Relaxed structures: C20H20F6O4PS12

A uniaxial stress strained C20H20F6O4PS12 along [010]. Positive strain is tensile. The atoms and the rest of the lattice relaxed, so that the only stress is the imposed one.

C20H20F6O4PS12 (P-1), relaxed in r2SCAN+D3(BJ):
{"group": "P-1", "cell": {"a": 5.676, "b": 8.897, "c": 15.89, "alpha": 102.07, "beta": 97.3, "gamma": 106.65}, "sites": [["C", "2i", 0.2898, 0.6061, 0.5932], ["C", "2i", 0.3227, 0.4306, 0.6797], ["C", "2i", 0.3517, 0.9639, 0.7585], ["C", "2i", 0.3642, 0.9704, 0.2245], ["C", "2i", 0.3746, 0.3678, 0.1421], ["C", "2i", 0.3955, 0.5285, 0.8566], ["C", "2i", 0.3975, 0.5309, 0.3209], ["C", "2i", 0.4321, 0.341, 0.4028], ["C", "2i", 0.4966, 0.254, 0.997], ["C", "2i", 0.4983, 0.1631, 0.9165], ["F", "2i", 0.0282, 0.8273, 0.5081], ["F", "2i", 0.0682, 0.969, 0.403], ["F", "2i", 0.2937, 0.0891, 0.5437], ["H", "2i", 0.1931, 0.5015, 0.5372], ["H", "2i", 0.2131, 0.7032, 0.588], ["H", "2i", 0.2258, 0.3261, 0.6234], ["H", "2i", 0.2644, 0.0292, 0.7204], ["H", "2i", 0.279, 0.0539, 0.2019], ["H", "2i", 0.2834, 0.8346, 0.7262], ["H", "2i", 0.2972, 0.944, 0.2829], ["H", "2i", 0.3347, 0.2341, 0.3482], ["H", "2i", 0.3455, 0.6408, 0.3268], ["H", "2i", 0.3867, 0.314, 0.4634], ["O", "2i", 0.2394, 0.5626, 0.6731], ["O", "2i", 0.3357, 0.4705, 0.392], ["P", "1b", 0, 0, 0.5], ["S", "2i", 0.1855, 0.3836, 0.2185], ["S", "2i", 0.2292, 0.3575, 0.7715], ["S", "2i", 0.2475, 0.2017, 0.0505], ["S", "2i", 0.2529, 0.5761, 0.9446], ["S", "2i", 0.2576, 0.9833, 0.8641], ["S", "2i", 0.2602, 0.7807, 0.1392]]}

C20H20F6O4PS12 (P-1), relaxed in rVV10:
{"group": "P-1", "cell": {"a": 5.663, "b": 8.925, "c": 15.928, "alpha": 101.81, "beta": 97.42, "gamma": 106.64}, "sites": [["C", "2i", 0.2869, 0.6084, 0.5928], ["C", "2i", 0.322, 0.429, 0.6793], ["C", "2i", 0.349, 0.9616, 0.7574], ["C", "2i", 0.3648, 0.9723, 0.2264], ["C", "2i", 0.3714, 0.369, 0.1415], ["C", "2i", 0.3961, 0.532, 0.3219], ["C", "2i", 0.3974, 0.5271, 0.8573], ["C", "2i", 0.4328, 0.3384, 0.4034], ["C", "2i", 0.4964, 0.253, 0.9964], ["C", "2i", 0.4988, 0.1615, 0.9163], ["F", "2i", 0.0292, 0.8238, 0.5062], ["F", "2i", 0.0655, 0.9715, 0.4008], ["F", "2i", 0.3005, 0.0891, 0.5433], ["H", "2i", 0.1887, 0.5049, 0.5362], ["H", "2i", 0.2094, 0.7063, 0.5887], ["H", "2i", 0.2227, 0.3245, 0.6231], ["H", "2i", 0.2589, 0.0267, 0.7193], ["H", "2i", 0.2769, 0.056, 0.2043], ["H", "2i", 0.2799, 0.8319, 0.7254], ["H", "2i", 0.299, 0.9444, 0.2851], ["H", "2i", 0.3332, 0.2318, 0.3486], ["H", "2i", 0.3426, 0.6419, 0.3285], ["H", "2i", 0.388, 0.3109, 0.4644], ["O", "2i", 0.2358, 0.562, 0.673], ["O", "2i", 0.3342, 0.4693, 0.3932], ["P", "1b", 0, 0, 0.5], ["S", "2i", 0.179, 0.3861, 0.218], ["S", "2i", 0.2298, 0.3548, 0.772], ["S", "2i", 0.2437, 0.2008, 0.0501], ["S", "2i", 0.2508, 0.5755, 0.9451], ["S", "2i", 0.2553, 0.9803, 0.864], ["S", "2i", 0.2571, 0.782, 0.1401]]}

C20H20F6O4PS12 (P-1), relaxed in r2SCAN+D4:
{"group": "P-1", "cell": {"a": 5.706, "b": 8.936, "c": 15.89, "alpha": 102.06, "beta": 97.32, "gamma": 106.85}, "sites": [["C", "2i", 0.2906, 0.6059, 0.5932], ["C", "2i", 0.3221, 0.431, 0.6798], ["C", "2i", 0.3511, 0.9639, 0.7586], ["C", "2i", 0.3659, 0.9705, 0.2242], ["C", "2i", 0.3755, 0.3679, 0.1418], ["C", "2i", 0.3953, 0.5288, 0.8567], ["C", "2i", 0.3992, 0.5307, 0.3206], ["C", "2i", 0.4323, 0.3412, 0.4025], ["C", "2i", 0.4963, 0.254, 0.9968], ["C", "2i", 0.4976, 0.1633, 0.9165], ["F", "2i", 0.0286, 0.8286, 0.5088], ["F", "2i", 0.0676, 0.9683, 0.403], ["F", "2i", 0.2925, 0.0899, 0.5437], ["H", "2i", 0.194, 0.5016, 0.5372], ["H", "2i", 0.2146, 0.7027, 0.588], ["H", "2i", 0.2252, 0.3266, 0.6235], ["H", "2i", 0.2646, 0.0288, 0.7204], ["H", "2i", 0.2814, 0.0533, 0.2013], ["H", "2i", 0.2825, 0.835, 0.7263], ["H", "2i", 0.2988, 0.9447, 0.2827], ["H", "2i", 0.335, 0.2345, 0.3478], ["H", "2i", 0.3483, 0.6403, 0.3267], ["H", "2i", 0.3866, 0.3142, 0.4631], ["O", "2i", 0.2399, 0.5626, 0.6731], ["O", "2i", 0.3371, 0.4702, 0.3917], ["P", "1b", 0, 0, 0.5], ["S", "2i", 0.1873, 0.384, 0.2181], ["S", "2i", 0.2288, 0.3582, 0.7716], ["S", "2i", 0.2484, 0.2021, 0.0503], ["S", "2i", 0.2535, 0.5766, 0.9446], ["S", "2i", 0.2574, 0.9837, 0.8642], ["S", "2i", 0.2621, 0.7808, 0.1393]]}

C20H20F6O4PS12 (P-1), -1.5% uniaxial strain along [010], relaxed in r2SCAN+D3(BJ):
{"group": "P-1", "cell": {"a": 5.696, "b": 8.757, "c": 15.957, "alpha": 101.87, "beta": 97.28, "gamma": 106.32}, "sites": [["C", "2i", 0.2941, 0.6078, 0.5934], ["C", "2i", 0.3215, 0.4298, 0.6805], ["C", "2i", 0.3502, 0.9641, 0.7589], ["C", "2i", 0.3673, 0.9715, 0.2244], ["C", "2i", 0.3777, 0.3681, 0.1422], ["C", "2i", 0.3927, 0.5288, 0.8565], ["C", "2i", 0.4004, 0.5348, 0.3198], ["C", "2i", 0.4294, 0.3431, 0.403], ["C", "2i", 0.497, 0.2533, 0.9972], ["C", "2i", 0.4973, 0.1627, 0.9166], ["F", "2i", 0.0237, 0.8226, 0.5063], ["F", "2i", 0.0674, 0.9707, 0.4032], ["F", "2i", 0.2924, 0.0859, 0.5433], ["H", "2i", 0.1952, 0.5025, 0.5381], ["H", "2i", 0.2219, 0.7085, 0.5881], ["H", "2i", 0.2246, 0.3242, 0.6248], ["H", "2i", 0.2645, 0.0318, 0.7213], ["H", "2i", 0.2815, 0.8334, 0.7266], ["H", "2i", 0.2836, 0.0578, 0.2026], ["H", "2i", 0.3002, 0.9439, 0.2823], ["H", "2i", 0.3306, 0.2344, 0.3495], ["H", "2i", 0.3504, 0.647, 0.3245], ["H", "2i", 0.3837, 0.3178, 0.4638], ["O", "2i", 0.2422, 0.5652, 0.6732], ["O", "2i", 0.337, 0.4759, 0.3911], ["P", "1b", 0, 0, 0.5], ["S", "2i", 0.1899, 0.3846, 0.2186], ["S", "2i", 0.2248, 0.3571, 0.7719], ["S", "2i", 0.2492, 0.2017, 0.0506], ["S", "2i", 0.2519, 0.5772, 0.9445], ["S", "2i", 0.2558, 0.983, 0.8639], ["S", "2i", 0.2625, 0.7807, 0.139]]}

C20H20F6O4PS12 (P-1), -1.5% uniaxial strain along [010], relaxed in rVV10:
{"group": "P-1", "cell": {"a": 5.673, "b": 8.794, "c": 16.005, "alpha": 101.72, "beta": 97.35, "gamma": 106.17}, "sites": [["C", "2i", 0.2903, 0.6099, 0.5927], ["C", "2i", 0.3211, 0.4287, 0.68], ["C", "2i", 0.3473, 0.9619, 0.7577], ["C", "2i", 0.3679, 0.9731, 0.2266], ["C", "2i", 0.3742, 0.3688, 0.1418], ["C", "2i", 0.3948, 0.5282, 0.8571], ["C", "2i", 0.3983, 0.5351, 0.3209], ["C", "2i", 0.4308, 0.3402, 0.4039], ["C", "2i", 0.4967, 0.2519, 0.9966], ["C", "2i", 0.4977, 0.1608, 0.9163], ["F", "2i", 0.0233, 0.8189, 0.5041], ["F", "2i", 0.0674, 0.9736, 0.4015], ["F", "2i", 0.299, 0.0848, 0.5436], ["H", "2i", 0.1905, 0.5056, 0.5368], ["H", "2i", 0.2162, 0.7109, 0.5883], ["H", "2i", 0.2224, 0.3232, 0.6244], ["H", "2i", 0.258, 0.0292, 0.7202], ["H", "2i", 0.2783, 0.8309, 0.7257], ["H", "2i", 0.2809, 0.0597, 0.2058], ["H", "2i", 0.3027, 0.9439, 0.2849], ["H", "2i", 0.3305, 0.2321, 0.3501], ["H", "2i", 0.3462, 0.6472, 0.3265], ["H", "2i", 0.3856, 0.3146, 0.4649], ["O", "2i", 0.2378, 0.5647, 0.6729], ["O", "2i", 0.335, 0.4741, 0.3926], ["P", "1b", 0, 0, 0.5], ["S", "2i", 0.183, 0.3867, 0.2183], ["S", "2i", 0.2256, 0.3555, 0.7724], ["S", "2i", 0.2451, 0.2006, 0.0503], ["S", "2i", 0.25, 0.5774, 0.945], ["S", "2i", 0.2537, 0.9799, 0.8638], ["S", "2i", 0.2596, 0.7823, 0.14]]}

C20H20F6O4PS12 (P-1), -1.5% uniaxial strain along [010], relaxed in r2SCAN+D4:
{"group": "P-1", "cell": {"a": 5.721, "b": 8.795, "c": 15.961, "alpha": 101.89, "beta": 97.29, "gamma": 106.48}, "sites": [["C", "2i", 0.2947, 0.6077, 0.5934], ["C", "2i", 0.3213, 0.4302, 0.6806], ["C", "2i", 0.3502, 0.9644, 0.7591], ["C", "2i", 0.3682, 0.9716, 0.224], ["C", "2i", 0.3782, 0.3682, 0.142], ["C", "2i", 0.3928, 0.5291, 0.8566], ["C", "2i", 0.4017, 0.5343, 0.3196], ["C", "2i", 0.4299, 0.3431, 0.4028], ["C", "2i", 0.4969, 0.2534, 0.9971], ["C", "2i", 0.4969, 0.1629, 0.9167], ["F", "2i", 0.0241, 0.8238, 0.5068], ["F", "2i", 0.0671, 0.97, 0.4033], ["F", "2i", 0.2913, 0.0866, 0.5433], ["H", "2i", 0.1959, 0.5024, 0.5381], ["H", "2i", 0.2228, 0.7078, 0.588], ["H", "2i", 0.2244, 0.3249, 0.6249], ["H", "2i", 0.2656, 0.0319, 0.7214], ["H", "2i", 0.2811, 0.834, 0.7267], ["H", "2i", 0.2855, 0.0574, 0.2019], ["H", "2i", 0.3007, 0.9446, 0.2819], ["H", "2i", 0.3312, 0.2347, 0.3492], ["H", "2i", 0.3523, 0.6461, 0.3244], ["H", "2i", 0.384, 0.318, 0.4636], ["O", "2i", 0.2427, 0.5653, 0.6733], ["O", "2i", 0.3382, 0.4754, 0.3909], ["P", "1b", 0, 0, 0.5], ["S", "2i", 0.1914, 0.3846, 0.2184], ["S", "2i", 0.225, 0.3579, 0.7721], ["S", "2i", 0.2499, 0.2021, 0.0505], ["S", "2i", 0.2526, 0.5776, 0.9445], ["S", "2i", 0.256, 0.9836, 0.864], ["S", "2i", 0.2636, 0.7809, 0.1389]]}

C20H20F6O4PS12 (P-1), -0.75% uniaxial strain along [010], relaxed in r2SCAN+D3(BJ):
{"group": "P-1", "cell": {"a": 5.701, "b": 8.824, "c": 15.908, "alpha": 101.83, "beta": 97.54, "gamma": 106.61}, "sites": [["C", "2i", 0.2964, 0.6092, 0.5936], ["C", "2i", 0.32, 0.4306, 0.6801], ["C", "2i", 0.3443, 0.9638, 0.7583], ["C", "2i", 0.3725, 0.9734, 0.225], ["C", "2i", 0.3771, 0.3691, 0.1417], ["C", "2i", 0.3924, 0.5282, 0.8567], ["C", "2i", 0.4018, 0.5351, 0.3199], ["C", "2i", 0.4269, 0.3432, 0.4028], ["C", "2i", 0.4954, 0.1621, 0.9163], ["C", "2i", 0.4958, 0.2534, 0.9967], ["F", "2i", 0.0267, 0.8252, 0.5074], ["F", "2i", 0.0685, 0.9705, 0.4033], ["F", "2i", 0.2926, 0.0885, 0.5442], ["H", "2i", 0.1953, 0.5049, 0.5378], ["H", "2i", 0.221, 0.3263, 0.6238], ["H", "2i", 0.2267, 0.7101, 0.5887], ["H", "2i", 0.26, 0.0322, 0.7211], ["H", "2i", 0.2723, 0.834, 0.7254], ["H", "2i", 0.2905, 0.0595, 0.203], ["H", "2i", 0.3056, 0.9467, 0.2832], ["H", "2i", 0.3256, 0.2356, 0.3488], ["H", "2i", 0.354, 0.6471, 0.3249], ["H", "2i", 0.3818, 0.3182, 0.4638], ["O", "2i", 0.2442, 0.5665, 0.6735], ["O", "2i", 0.3375, 0.4761, 0.3913], ["P", "1b", 0, 0, 0.5], ["S", "2i", 0.1894, 0.3864, 0.218], ["S", "2i", 0.223, 0.3576, 0.7716], ["S", "2i", 0.2479, 0.2023, 0.0502], ["S", "2i", 0.2522, 0.5772, 0.9448], ["S", "2i", 0.2526, 0.9827, 0.8638], ["S", "2i", 0.2642, 0.783, 0.1393]]}

C20H20F6O4PS12 (P-1), -0.75% uniaxial strain along [010], relaxed in rVV10:
{"group": "P-1", "cell": {"a": 5.691, "b": 8.86, "c": 15.952, "alpha": 101.55, "beta": 97.63, "gamma": 106.65}, "sites": [["C", "2i", 0.2945, 0.6118, 0.5929], ["C", "2i", 0.3195, 0.4303, 0.6799], ["C", "2i", 0.3427, 0.9635, 0.7566], ["C", "2i", 0.3723, 0.9745, 0.2269], ["C", "2i", 0.3743, 0.3692, 0.1411], ["C", "2i", 0.394, 0.5278, 0.8575], ["C", "2i", 0.4005, 0.5351, 0.3206], ["C", "2i", 0.427, 0.3409, 0.4039], ["C", "2i", 0.4956, 0.1606, 0.9157], ["C", "2i", 0.4961, 0.2522, 0.996], ["F", "2i", 0.0272, 0.822, 0.5063], ["F", "2i", 0.0677, 0.9721, 0.4014], ["F", "2i", 0.2989, 0.0888, 0.5442], ["H", "2i", 0.1907, 0.5085, 0.5368], ["H", "2i", 0.2174, 0.3261, 0.6237], ["H", "2i", 0.2251, 0.7136, 0.5887], ["H", "2i", 0.2582, 0.0335, 0.7199], ["H", "2i", 0.2684, 0.8338, 0.7233], ["H", "2i", 0.2897, 0.061, 0.2047], ["H", "2i", 0.3045, 0.9469, 0.2852], ["H", "2i", 0.3226, 0.2329, 0.3504], ["H", "2i", 0.3516, 0.6471, 0.3258], ["H", "2i", 0.3831, 0.3171, 0.4656], ["O", "2i", 0.2414, 0.5671, 0.6734], ["O", "2i", 0.3354, 0.475, 0.3924], ["P", "1b", 0, 0, 0.5], ["S", "2i", 0.1836, 0.3873, 0.2174], ["S", "2i", 0.2225, 0.3561, 0.7721], ["S", "2i", 0.2443, 0.2008, 0.0496], ["S", "2i", 0.2494, 0.5769, 0.9452], ["S", "2i", 0.25, 0.98, 0.863], ["S", "2i", 0.2611, 0.7834, 0.1405]]}

C20H20F6O4PS12 (P-1), -0.75% uniaxial strain along [010], relaxed in r2SCAN+D4:
{"group": "P-1", "cell": {"a": 5.729, "b": 8.862, "c": 15.913, "alpha": 101.83, "beta": 97.57, "gamma": 106.81}, "sites": [["C", "2i", 0.2961, 0.6086, 0.5935], ["C", "2i", 0.3194, 0.4311, 0.6803], ["C", "2i", 0.344, 0.9639, 0.7583], ["C", "2i", 0.374, 0.973, 0.2248], ["C", "2i", 0.3782, 0.3689, 0.1415], ["C", "2i", 0.3921, 0.5288, 0.8569], ["C", "2i", 0.4036, 0.5342, 0.3196], ["C", "2i", 0.4282, 0.3431, 0.4026], ["C", "2i", 0.4946, 0.1623, 0.9162], ["C", "2i", 0.4956, 0.2534, 0.9967], ["F", "2i", 0.0263, 0.8264, 0.5084], ["F", "2i", 0.0691, 0.9694, 0.4036], ["F", "2i", 0.2912, 0.0892, 0.5445], ["H", "2i", 0.1956, 0.5043, 0.5376], ["H", "2i", 0.2205, 0.3267, 0.624], ["H", "2i", 0.2263, 0.7087, 0.5882], ["H", "2i", 0.26, 0.0315, 0.7208], ["H", "2i", 0.2723, 0.8343, 0.7255], ["H", "2i", 0.2923, 0.0583, 0.2024], ["H", "2i", 0.3073, 0.9466, 0.283], ["H", "2i", 0.3275, 0.2357, 0.3485], ["H", "2i", 0.3564, 0.6458, 0.3246], ["H", "2i", 0.3825, 0.3181, 0.4634], ["O", "2i", 0.2438, 0.5662, 0.6734], ["O", "2i", 0.3393, 0.4754, 0.3909], ["P", "1b", 0, 0, 0.5], ["S", "2i", 0.1915, 0.386, 0.2177], ["S", "2i", 0.2227, 0.3585, 0.7718], ["S", "2i", 0.2488, 0.2025, 0.0501], ["S", "2i", 0.2526, 0.9831, 0.8638], ["S", "2i", 0.2528, 0.5777, 0.9447], ["S", "2i", 0.2662, 0.7827, 0.1395]]}

C20H20F6O4PS12 (P-1), +0.75% uniaxial strain along [010], relaxed in r2SCAN+D3(BJ):
{"group": "P-1", "cell": {"a": 5.698, "b": 8.957, "c": 15.836, "alpha": 101.91, "beta": 97.64, "gamma": 107.1}, "sites": [["C", "2i", 0.292, 0.6072, 0.5931], ["C", "2i", 0.3189, 0.4311, 0.6794], ["C", "2i", 0.3452, 0.9628, 0.7578], ["C", "2i", 0.3707, 0.9717, 0.225], ["C", "2i", 0.3758, 0.3691, 0.1415], ["C", "2i", 0.3934, 0.5279, 0.8569], ["C", "2i", 0.4018, 0.532, 0.3207], ["C", "2i", 0.4299, 0.3414, 0.4023], ["C", "2i", 0.4953, 0.2543, 0.9964], ["C", "2i", 0.4953, 0.1629, 0.9159], ["F", "2i", 0.03, 0.8301, 0.5105], ["F", "2i", 0.0714, 0.9678, 0.4035], ["F", "2i", 0.2929, 0.0922, 0.5454], ["H", "2i", 0.1935, 0.5036, 0.5366], ["H", "2i", 0.2186, 0.7048, 0.5879], ["H", "2i", 0.2196, 0.3274, 0.6226], ["H", "2i", 0.2585, 0.0277, 0.7194], ["H", "2i", 0.2747, 0.834, 0.7254], ["H", "2i", 0.2863, 0.054, 0.2015], ["H", "2i", 0.3042, 0.9466, 0.2838], ["H", "2i", 0.3302, 0.2355, 0.3471], ["H", "2i", 0.3533, 0.6421, 0.3268], ["H", "2i", 0.3838, 0.3142, 0.463], ["O", "2i", 0.2401, 0.5636, 0.673], ["O", "2i", 0.3383, 0.4715, 0.3918], ["P", "1b", 0, 0, 0.5], ["S", "2i", 0.1873, 0.3863, 0.2176], ["S", "2i", 0.2242, 0.3579, 0.7712], ["S", "2i", 0.247, 0.2026, 0.0499], ["S", "2i", 0.2525, 0.576, 0.945], ["S", "2i", 0.2537, 0.9827, 0.8638], ["S", "2i", 0.2647, 0.7815, 0.1403]]}

C20H20F6O4PS12 (P-1), +0.75% uniaxial strain along [010], relaxed in rVV10:
{"group": "P-1", "cell": {"a": 5.674, "b": 8.994, "c": 15.873, "alpha": 101.71, "beta": 97.71, "gamma": 107.0}, "sites": [["C", "2i", 0.2857, 0.6088, 0.5926], ["C", "2i", 0.3187, 0.4294, 0.6789], ["C", "2i", 0.3439, 0.9603, 0.7569], ["C", "2i", 0.3697, 0.9731, 0.2268], ["C", "2i", 0.3721, 0.3698, 0.1411], ["C", "2i", 0.3961, 0.5267, 0.8576], ["C", "2i", 0.3994, 0.5316, 0.3221], ["C", "2i", 0.4337, 0.3378, 0.403], ["C", "2i", 0.4954, 0.2532, 0.996], ["C", "2i", 0.4966, 0.1613, 0.9159], ["F", "2i", 0.0275, 0.8259, 0.5086], ["F", "2i", 0.0704, 0.9695, 0.4014], ["F", "2i", 0.3001, 0.0902, 0.5455], ["H", "2i", 0.1872, 0.5062, 0.5355], ["H", "2i", 0.2089, 0.706, 0.5886], ["H", "2i", 0.2177, 0.3258, 0.6222], ["H", "2i", 0.2532, 0.0242, 0.7183], ["H", "2i", 0.2738, 0.8312, 0.7252], ["H", "2i", 0.2815, 0.0553, 0.204], ["H", "2i", 0.3049, 0.9464, 0.286], ["H", "2i", 0.333, 0.2324, 0.3474], ["H", "2i", 0.3477, 0.6411, 0.3293], ["H", "2i", 0.3885, 0.3094, 0.4639], ["O", "2i", 0.2341, 0.5618, 0.6729], ["O", "2i", 0.337, 0.4683, 0.3934], ["P", "1b", 0, 0, 0.5], ["S", "2i", 0.1801, 0.3879, 0.2174], ["S", "2i", 0.2268, 0.3551, 0.7718], ["S", "2i", 0.2432, 0.2014, 0.0498], ["S", "2i", 0.2508, 0.5752, 0.9455], ["S", "2i", 0.2524, 0.9799, 0.8641], ["S", "2i", 0.2605, 0.7826, 0.1409]]}

C20H20F6O4PS12 (P-1), +0.75% uniaxial strain along [010], relaxed in r2SCAN+D4:
{"group": "P-1", "cell": {"a": 5.725, "b": 8.996, "c": 15.837, "alpha": 101.92, "beta": 97.66, "gamma": 107.25}, "sites": [["C", "2i", 0.2929, 0.6072, 0.5931], ["C", "2i", 0.3189, 0.4316, 0.6795], ["C", "2i", 0.3449, 0.9631, 0.7578], ["C", "2i", 0.372, 0.9718, 0.2247], ["C", "2i", 0.3763, 0.3691, 0.1412], ["C", "2i", 0.3936, 0.5284, 0.8571], ["C", "2i", 0.4029, 0.5315, 0.3205], ["C", "2i", 0.43, 0.3415, 0.4022], ["C", "2i", 0.4948, 0.1631, 0.9159], ["C", "2i", 0.495, 0.2543, 0.9963], ["F", "2i", 0.0303, 0.8314, 0.5113], ["F", "2i", 0.0708, 0.9669, 0.4035], ["F", "2i", 0.2918, 0.0929, 0.5453], ["H", "2i", 0.1944, 0.5037, 0.5366], ["H", "2i", 0.2196, 0.3282, 0.6227], ["H", "2i", 0.2201, 0.7044, 0.5879], ["H", "2i", 0.2595, 0.028, 0.7194], ["H", "2i", 0.2739, 0.8347, 0.7254], ["H", "2i", 0.2887, 0.0538, 0.2009], ["H", "2i", 0.305, 0.9472, 0.2834], ["H", "2i", 0.3303, 0.2358, 0.347], ["H", "2i", 0.3552, 0.6412, 0.3266], ["H", "2i", 0.3838, 0.3145, 0.4628], ["O", "2i", 0.241, 0.5637, 0.673], ["O", "2i", 0.3392, 0.4712, 0.3916], ["P", "1b", 0, 0, 0.5], ["S", "2i", 0.1888, 0.3863, 0.2173], ["S", "2i", 0.2245, 0.3588, 0.7714], ["S", "2i", 0.2477, 0.2029, 0.0498], ["S", "2i", 0.2532, 0.5766, 0.945], ["S", "2i", 0.2536, 0.9833, 0.8639], ["S", "2i", 0.2659, 0.7819, 0.1402]]}

C20H20F6O4PS12 (P-1), +1.5% uniaxial strain along [010], relaxed in r2SCAN+D3(BJ):
{"group": "P-1", "cell": {"a": 5.692, "b": 9.024, "c": 15.801, "alpha": 104.86, "beta": 93.18, "gamma": 107.29}, "sites": [["C", "2i", 0.0272, 0.9384, 0.5978], ["C", "2i", 0.0803, 0.2094, 0.679], ["C", "2i", 0.1473, 0.7461, 0.7744], ["C", "2i", 0.2336, 0.2274, 0.8587], ["C", "2i", 0.3012, 0.9854, 0.593], ["C", "2i", 0.3602, 0.2467, 0.6789], ["C", "2i", 0.4149, 0.7939, 0.7572], ["C", "2i", 0.4211, 0.7525, 0.9156], ["C", "2i", 0.463, 0.3287, 0.857], ["C", "2i", 0.4985, 0.2583, 0.0039], ["F", "2i", 0.2532, 0.4521, 0.5463], ["F", "2i", 0.3303, 0.4371, 0.4038], ["F", "2i", 0.4801, 0.6794, 0.5121], ["H", "2i", 0.0174, 0.1113, 0.3466], ["H", "2i", 0.022, 0.6626, 0.7155], ["H", "2i", 0.0255, 0.3123, 0.6727], ["H", "2i", 0.0794, 0.1497, 0.4629], ["H", "2i", 0.0868, 0.8514, 0.7981], ["H", "2i", 0.3431, 0.0317, 0.5362], ["H", "2i", 0.3699, 0.8837, 0.5879], ["H", "2i", 0.4031, 0.2927, 0.6218], ["H", "2i", 0.4539, 0.8893, 0.7245], ["H", "2i", 0.4633, 0.6911, 0.7189], ["O", "2i", 0.0542, 0.9222, 0.392], ["O", "2i", 0.4329, 0.1091, 0.6729], ["P", "1h", 0.5, 0.5, 0.5], ["S", "2i", 0.0313, 0.8318, 0.2173], ["S", "2i", 0.1245, 0.6415, 0.8594], ["S", "2i", 0.1965, 0.1527, 0.9503], ["S", "2i", 0.3078, 0.6308, 0.055], ["S", "2i", 0.3885, 0.1195, 0.1364], ["S", "2i", 0.4536, 0.588, 0.2292]]}

C20H20F6O4PS12 (P-1), +1.5% uniaxial strain along [010], relaxed in rVV10:
{"group": "P-1", "cell": {"a": 5.679, "b": 9.061, "c": 15.82, "alpha": 101.7, "beta": 97.92, "gamma": 107.31}, "sites": [["C", "2i", 0.2891, 0.6102, 0.5923], ["C", "2i", 0.3185, 0.431, 0.6783], ["C", "2i", 0.339, 0.9608, 0.7555], ["C", "2i", 0.371, 0.3695, 0.1405], ["C", "2i", 0.3739, 0.9732, 0.2281], ["C", "2i", 0.3964, 0.5271, 0.8578], ["C", "2i", 0.3992, 0.5306, 0.3221], ["C", "2i", 0.4298, 0.3372, 0.403], ["C", "2i", 0.4942, 0.2534, 0.9953], ["C", "2i", 0.4947, 0.1616, 0.9149], ["F", "2i", 0.0316, 0.829, 0.5103], ["F", "2i", 0.0719, 0.9689, 0.4015], ["F", "2i", 0.3, 0.0936, 0.5464], ["H", "2i", 0.1893, 0.5083, 0.5347], ["H", "2i", 0.2143, 0.7073, 0.5883], ["H", "2i", 0.2162, 0.3282, 0.6211], ["H", "2i", 0.2491, 0.0249, 0.7171], ["H", "2i", 0.2666, 0.8324, 0.7232], ["H", "2i", 0.2866, 0.0548, 0.2048], ["H", "2i", 0.3094, 0.9472, 0.2875], ["H", "2i", 0.3275, 0.2325, 0.347], ["H", "2i", 0.349, 0.6396, 0.3292], ["H", "2i", 0.3842, 0.3091, 0.464], ["O", "2i", 0.2365, 0.5632, 0.6726], ["O", "2i", 0.3356, 0.4675, 0.3934], ["P", "1b", 0, 0, 0.5], ["S", "2i", 0.1789, 0.3873, 0.2167], ["S", "2i", 0.2258, 0.3564, 0.7713], ["S", "2i", 0.2421, 0.2011, 0.0491], ["S", "2i", 0.2499, 0.9801, 0.8632], ["S", "2i", 0.2511, 0.5752, 0.9457], ["S", "2i", 0.2625, 0.7832, 0.142]]}

C20H20F6O4PS12 (P-1), +1.5% uniaxial strain along [010], relaxed in r2SCAN+D4:
{"group": "P-1", "cell": {"a": 5.72, "b": 9.063, "c": 15.804, "alpha": 104.91, "beta": 93.15, "gamma": 107.47}, "sites": [["C", "2i", 0.0281, 0.9386, 0.598], ["C", "2i", 0.0819, 0.2092, 0.6792], ["C", "2i", 0.1484, 0.7463, 0.7749], ["C", "2i", 0.2345, 0.2278, 0.8589], ["C", "2i", 0.3009, 0.9857, 0.593], ["C", "2i", 0.3606, 0.2466, 0.6791], ["C", "2i", 0.4147, 0.7938, 0.7574], ["C", "2i", 0.4216, 0.7523, 0.9156], ["C", "2i", 0.4631, 0.3286, 0.8571], ["C", "2i", 0.4984, 0.2585, 0.004], ["F", "2i", 0.2541, 0.4513, 0.5461], ["F", "2i", 0.3311, 0.4378, 0.4037], ["F", "2i", 0.4805, 0.6788, 0.5127], ["H", "2i", 0.0161, 0.1106, 0.3463], ["H", "2i", 0.0228, 0.6633, 0.716], ["H", "2i", 0.0276, 0.3116, 0.6727], ["H", "2i", 0.0788, 0.1495, 0.4626], ["H", "2i", 0.0891, 0.8515, 0.7989], ["H", "2i", 0.3424, 0.0318, 0.5362], ["H", "2i", 0.3692, 0.8845, 0.5879], ["H", "2i", 0.4034, 0.2924, 0.622], ["H", "2i", 0.4539, 0.8889, 0.7247], ["H", "2i", 0.4619, 0.6912, 0.7189], ["O", "2i", 0.0527, 0.9225, 0.3918], ["O", "2i", 0.4327, 0.1094, 0.6729], ["P", "1h", 0.5, 0.5, 0.5], ["S", "2i", 0.0294, 0.8312, 0.217], ["S", "2i", 0.1258, 0.6416, 0.8595], ["S", "2i", 0.1973, 0.1533, 0.9504], ["S", "2i", 0.3084, 0.6313, 0.055], ["S", "2i", 0.3887, 0.12, 0.1363], ["S", "2i", 0.4537, 0.5885, 0.229]]}
